Relaxed structures: SnGe

Films of SnGe with (110) faces were cut to different thicknesses. Hydrogen caps every broken bond. The in-plane lattice was held at the bulk's, and all atoms relaxed.

The (110) surface of SnGe (F-43m), 10.8 Å film, hydrogen-capped, relaxed in PBEsol (VASP):
14
Lattice="6.1136 0 0 0 4.323 0 0 0 24.4972" pbc="T T F"
H 5.568 0 6.555
H 2.192 2.161 6.716
Sn 4.568 0 7.97
Ge 3.083 2.161 7.988
Ge 6.11 0 10.098
Sn 1.52 2.161 10.1
Sn 4.579 0 12.249
Ge 3.052 2.161 12.249
Ge 6.11 0 14.399
Sn 1.52 2.161 14.397
Sn 4.568 0 16.527
Ge 3.083 2.161 16.51
H 2.192 2.161 17.781
H 5.568 0 17.943
